Relaxed structures: ZrTi5N6

In ZrTi5N6, every Ti atom was replaced by V or W. Each began in the structure of ZrTi5N6, and the atoms and the lattice relaxed within its symmetry.

ZrV5N6 (P-3m1), unstable to distortion according to a learned potential, relaxed in PBEsol:
{"group": "P-3m1", "cell": {"a": 2.945, "c": 14.34}, "sites": [["N", "2c", 0, 0, 0.2397], ["N", "2d", "1/3", "2/3", 0.4], ["N", "2d", "1/3", "2/3", 0.92], ["V", "1a", 0, 0, 0], ["V", "2d", "1/3", "2/3", 0.1603], ["V", "2d", "1/3", "2/3", 0.6775], ["Zr", "1b", 0, 0, 0.5]]}

ZrW5N6 (P-3m1), unstable to distortion according to a learned potential, relaxed in PBEsol:
{"group": "P-3m1", "cell": {"a": 3.239, "c": 13.583}, "sites": [["N", "2c", 0, 0, 0.2351], ["N", "2d", "1/3", "2/3", 0.4017], ["N", "2d", "1/3", "2/3", 0.9193], ["W", "1a", 0, 0, 0], ["W", "2d", "1/3", "2/3", 0.1665], ["W", "2d", "1/3", "2/3", 0.6769], ["Zr", "1b", 0, 0, 0.5]]}

ZrV5N6 (P-3m1), held on the lattice of ZrTi5N6, relaxed in r2SCAN:
{"group": "P-3m1", "cell": {"a": 3.037, "c": 14.885}, "sites": [["N", "2c", 0, 0, 0.2402], ["N", "2d", "1/3", "2/3", 0.402], ["N", "2d", "1/3", "2/3", 0.9199], ["V", "1a", 0, 0, 0], ["V", "2d", "1/3", "2/3", 0.1604], ["V", "2d", "1/3", "2/3", 0.6763], ["Zr", "1b", 0, 0, 0.5]]}

ZrV5N6 (P-3m1), held on the lattice of ZrTi5N6, relaxed in PBEsol:
{"group": "P-3m1", "cell": {"a": 3.016, "c": 14.779}, "sites": [["N", "2c", 0, 0, 0.2398], ["N", "2d", "1/3", "2/3", 0.401], ["N", "2d", "1/3", "2/3", 0.92], ["V", "1a", 0, 0, 0], ["V", "2d", "1/3", "2/3", 0.1603], ["V", "2d", "1/3", "2/3", 0.6764], ["Zr", "1b", 0, 0, 0.5]]}
